Relaxed structures: MnAl6

In MnAl6, one Al atom in 24 (site 1 of 3) was replaced by Ni or In. All runs used one cell of 28 atoms, in which the atoms and the lattice relaxed.

MnAl6 (Cmcm), relaxed in HSE12s:
{"group": "Cmcm", "cell": {"a": 7.483, "b": 6.392, "c": 8.696}, "sites": [["Al", "8e", 0.1721, 0, 0], ["Al", "8f", 0, 0.3583, 0.6003], ["Al", "8g", 0.1837, 0.2839, 0.25], ["Mn", "4c", 0, 0.0448, 0.75]]}

Ni substituting for Al (site 1 of 3) in MnAl6 (Cmcm), 1 in 24, relaxed in r2SCAN:
28
Lattice="0 6.3879 -0.0308 7.464 0 0 -3.732 -3.1518 -8.6482" pbc="T T T"
Al 3.841 -1.046 -8.017
Al -0.07 2.331 -7.81
Al -1.377 -1.884 -6.613
Al -2.367 1.455 -6.609
Al 1.357 -1.811 -6.506
Mn -0.004 0.29 -6.507
Al 2.328 1.395 -6.479
Mn 3.662 3.489 -6.483
Al 3.739 -0.807 -5.35
Al -0.023 2.331 -5.193
Al -1.305 -0.034 -4.372
Al 4.989 3.254 -4.36
Al 1.257 -0.018 -4.319
Al 2.427 3.27 -4.307
Al 3.709 0.905 -3.486
Al 0.007 4.043 -3.329
Mn -0.07 -0.253 -2.196
Al 6.06 1.841 -2.2
Mn 3.728 2.946 -2.172
Al 5.089 5.047 -2.173
Al 1.365 1.781 -2.07
Al 2.355 5.121 -2.066
Al 3.662 0.905 -0.869
Al 0.109 4.282 -0.662
Ni 1.476 0 0
Al 6.21 0 0
Al 2.494 3.194 -0.015
Al 5.062 3.194 -0.015

Ni substituting for Al (site 1 of 3) in MnAl6 (Cmcm), 1 in 24, relaxed in PBEsol:
28
Lattice="0 6.4006 -0.0253 7.4672 0 0 -3.7336 -3.1655 -8.6582" pbc="T T T"
Al 3.846 -1.053 -8.022
Al -0.07 2.334 -7.812
Al -1.375 -1.889 -6.621
Al -2.373 1.461 -6.616
Al 1.354 -1.813 -6.511
Mn -0.003 0.294 -6.512
Al 2.331 1.399 -6.478
Mn 3.663 3.5 -6.485
Al 3.739 -0.811 -5.351
Al -0.025 2.329 -5.192
Al -1.306 -0.042 -4.377
Al 4.99 3.259 -4.362
Al 1.256 -0.024 -4.321
Al 2.427 3.277 -4.306
Al 3.708 0.906 -3.492
Al 0.006 4.046 -3.333
Mn -0.07 -0.265 -2.199
Al 6.065 1.836 -2.206
Mn 3.73 2.941 -2.171
Al 5.088 5.048 -2.173
Al 1.361 1.774 -2.068
Al 2.358 5.124 -2.063
Al 3.663 0.901 -0.872
Al 0.112 4.289 -0.662
Ni 1.473 0 0
Al 6.221 0 0
Al 2.5 3.2 -0.013
Al 5.069 3.2 -0.013

Ni substituting for Al (site 1 of 3) in MnAl6 (Cmcm), 1 in 24, relaxed in HSE06:
28
Lattice="0 6.3824 -0.0264 7.4741 0 0 -3.737 -3.1552 -8.6725" pbc="T T T"
Al 3.854 -1.014 -7.987
Al -0.066 2.343 -7.819
Al -2.387 1.495 -6.656
Al -1.384 -1.881 -6.643
Al 1.363 -1.795 -6.525
Mn 0.005 0.302 -6.527
Al 2.328 1.415 -6.491
Mn 3.642 3.518 -6.457
Al 3.743 -0.777 -5.363
Al -0.032 2.345 -5.225
Al -1.3 -0.03 -4.406
Al 4.976 3.226 -4.365
Al 1.239 0.002 -4.334
Al 2.437 3.257 -4.293
Al 3.705 0.882 -3.474
Al 0.006 4.005 -3.335
Mn -0.095 -0.29 -2.241
Al 6.065 1.812 -2.208
Mn 3.742 2.925 -2.172
Al 5.1 5.022 -2.174
Al 2.353 5.108 -2.056
Al 1.35 1.733 -2.043
Al 3.671 0.884 -0.879
Al 0.117 4.241 -0.712
Ni 1.492 0 0
Al 6.303 0 0
Al 2.511 3.191 -0.013
Al 5.058 3.191 -0.013

Ni substituting for Al (site 1 of 3) in MnAl6 (Cmcm), 1 in 24, relaxed in HSE12s:
28
Lattice="0 6.3705 -0.025 7.4754 0 0 -3.7377 -3.1511 -8.6412" pbc="T T T"
Al 3.865 -1.036 -7.993
Al -0.071 2.335 -7.789
Al -1.388 -1.879 -6.62
Al -2.379 1.493 -6.629
Al 1.369 -1.792 -6.498
Mn 0.008 0.293 -6.504
Al 2.318 1.407 -6.468
Mn 3.632 3.509 -6.436
Al 3.744 -0.781 -5.354
Al -0.03 2.335 -5.197
Al -1.303 -0.033 -4.399
Al 1.245 0.006 -4.321
Al 4.982 3.214 -4.346
Al 2.434 3.253 -4.267
Al 3.707 0.885 -3.469
Al 0.007 4.001 -3.312
Mn -0.105 -0.289 -2.23
Al 6.055 1.813 -2.198
Mn 3.746 2.927 -2.162
Al 5.107 5.012 -2.168
Al 1.359 1.727 -2.037
Al 2.35 5.098 -2.047
Al 3.666 0.884 -0.877
Al 0.128 4.255 -0.673
Ni 1.499 0 0
Al 6.281 0 0
Al 2.515 3.185 -0.012
Al 5.063 3.185 -0.012

In substituting for Al (site 1 of 3) in MnAl6 (Cmcm), 1 in 24, relaxed in r2SCAN:
28
Lattice="0 6.4127 0.0212 7.5151 0 0 -3.7575 -3.2352 -8.8616" pbc="T T T"
Al 3.736 -0.868 -7.887
Al 0.094 2.282 -7.916
Al 1.371 -1.853 -6.645
Mn -0.009 0.252 -6.632
Al -2.383 1.334 -6.568
Al 2.385 1.346 -6.613
Mn 3.726 3.47 -6.576
Al -1.387 -1.822 -6.539
Al 3.732 -0.942 -5.267
Al -0.017 2.281 -5.306
Al -1.316 0.006 -4.406
Al 1.281 0.001 -4.437
Al 2.441 3.171 -4.434
Al 5.039 3.177 -4.403
Al -0.025 4.12 -3.574
Al 3.74 0.897 -3.535
Mn -0.032 -0.293 -2.265
Al 1.375 1.843 -2.272
Al 2.371 5 -2.301
Al 6.143 1.831 -2.228
Mn 3.749 2.925 -2.208
Al 5.128 5.03 -2.195
Al -0.022 4.045 -0.953
Al 3.852 0.896 -0.925
In 1.404 0 0
Al 6.232 0 0
Al 2.457 3.206 0.011
Al 5.055 3.206 0.011

In substituting for Al (site 1 of 3) in MnAl6 (Cmcm), 1 in 24, relaxed in PBEsol:
28
Lattice="0 6.4248 0.0157 7.5179 0 0 -3.759 -3.2339 -8.864" pbc="T T T"
Al 3.739 -0.871 -7.903
Al 0.09 2.289 -7.929
Al 1.367 -1.847 -6.651
Al -1.382 -1.819 -6.55
Mn -0.008 0.265 -6.636
Al -2.387 1.348 -6.583
Al 2.391 1.358 -6.621
Mn 3.727 3.488 -6.584
Al 3.735 -0.932 -5.277
Al -0.018 2.294 -5.315
Al -1.316 0.009 -4.41
Al 1.28 0.004 -4.44
Al 2.443 3.182 -4.438
Al 5.039 3.187 -4.409
Al -0.024 4.123 -3.571
Al 3.741 0.897 -3.534
Mn -0.032 -0.297 -2.264
Al 1.372 1.843 -2.266
Al 2.377 5.009 -2.298
Al 6.15 1.833 -2.227
Mn 3.751 2.926 -2.212
Al 5.126 5.038 -2.197
Al 3.849 0.902 -0.919
Al -0.02 4.062 -0.945
In 1.403 0 0
Al 6.236 0 0
Al 2.458 3.212 0.008
Al 5.056 3.212 0.008

In substituting for Al (site 1 of 3) in MnAl6 (Cmcm), 1 in 24, relaxed in HSE06:
28
Lattice="0 6.4147 0.0166 7.5248 0 0 -3.7624 -3.23 -8.8471" pbc="T T T"
Al 3.741 -0.872 -7.89
Al 0.086 2.288 -7.908
Al 1.372 -1.829 -6.637
Mn -0.008 0.276 -6.621
Al -2.385 1.36 -6.568
Al 2.391 1.372 -6.609
Mn 3.727 3.495 -6.565
Al -1.384 -1.799 -6.544
Al 3.739 -0.925 -5.279
Al -0.014 2.296 -5.307
Al -1.308 0.005 -4.402
Al 1.276 0 -4.429
Al 2.454 3.18 -4.428
Al 5.038 3.185 -4.401
Al -0.024 4.109 -3.552
Al 3.748 0.889 -3.523
Mn -0.035 -0.311 -2.265
Al 1.377 1.825 -2.263
Al 2.378 4.984 -2.287
Al 6.153 1.813 -2.222
Mn 3.755 2.909 -2.209
Al 5.135 5.014 -2.193
Al 3.849 0.897 -0.923
Al -0.022 4.056 -0.941
In 1.399 0 0
Al 6.243 0 0
Al 2.466 3.207 0.008
Al 5.053 3.207 0.008

In substituting for Al (site 1 of 3) in MnAl6 (Cmcm), 1 in 24, relaxed in HSE12s:
28
Lattice="0 6.4066 0.0164 7.5267 0 0 -3.7633 -3.2258 -8.8029" pbc="T T T"
Al 3.742 -0.879 -7.855
Al 0.083 2.279 -7.87
Al 1.379 -1.825 -6.603
Mn -0.007 0.276 -6.587
Al 2.385 1.369 -6.577
Al -1.39 -1.792 -6.513
Al -2.378 1.358 -6.536
Mn 3.726 3.494 -6.531
Al 3.74 -0.933 -5.251
Al -0.012 2.288 -5.276
Al -1.308 0.006 -4.381
Al 1.277 0.001 -4.406
Al 2.456 3.175 -4.405
Al 5.04 3.18 -4.381
Al 3.751 0.893 -3.511
Al -0.024 4.114 -3.535
Mn -0.037 -0.313 -2.256
Al 1.385 1.823 -2.25
Al 2.374 4.973 -2.273
Al 6.148 1.811 -2.209
Mn 3.756 2.904 -2.2
Al 5.142 5.006 -2.183
Al 3.846 0.902 -0.917
Al -0.021 4.06 -0.932
In 1.4 0 0
Al 6.243 0 0
Al 2.466 3.203 0.008
Al 5.052 3.203 0.008
